Relaxed structures: Ca2AgSn

Biaxial strain was applied to Ca2AgSn in the (100) plane. Positive strain is tensile. Indices refer to the conventional cell of the ordered crystal (Amm2). The atoms and the rest of the lattice relaxed, so that the only stress is the imposed one.

Ca2AgSn (Amm2), -1.2% biaxial strain in the (100) plane, relaxed in PBEsol (GPAW):
{"group": "Amm2", "cell": {"a": 4.821, "b": 3.861, "c": 11.485}, "sites": [["Ag", "2b", 0.5, 0, 0.4292], ["Ca", "2a", 0, 0, 0.8514], ["Ca", "2b", 0.5, 0, 0.1464], ["Sn", "2a", 0, 0, 0.573]]}

Ca2AgSn (Amm2), +1.2% biaxial strain in the (100) plane, relaxed in PBEsol (GPAW):
{"group": "Amm2", "cell": {"a": 4.75, "b": 3.955, "c": 11.764}, "sites": [["Ag", "2b", 0.5, 0, 0.4306], ["Ca", "2a", 0, 0, 0.8522], ["Ca", "2b", 0.5, 0, 0.1457], ["Sn", "2a", 0, 0, 0.5715]]}

Ca2AgSn (Amm2), +2.4% biaxial strain in the (100) plane, relaxed in PBEsol (GPAW):
{"group": "Amm2", "cell": {"a": 4.719, "b": 4.001, "c": 11.903}, "sites": [["Ag", "2b", 0.5, 0, 0.4312], ["Ca", "2a", 0, 0, 0.8527], ["Ca", "2b", 0.5, 0, 0.1453], ["Sn", "2a", 0, 0, 0.5708]]}

Ca2AgSn (Amm2), +2.4% biaxial strain in the (100) plane, other dimensions held, relaxed in PBEsol (GPAW):
{"group": "Amm2", "cell": {"a": 4.784, "b": 4.001, "c": 11.903}, "sites": [["Ag", "2b", 0.5, 0, 0.4316], ["Ca", "2a", 0, 0, 0.853], ["Ca", "2b", 0.5, 0, 0.1444], ["Sn", "2a", 0, 0, 0.5711]]}
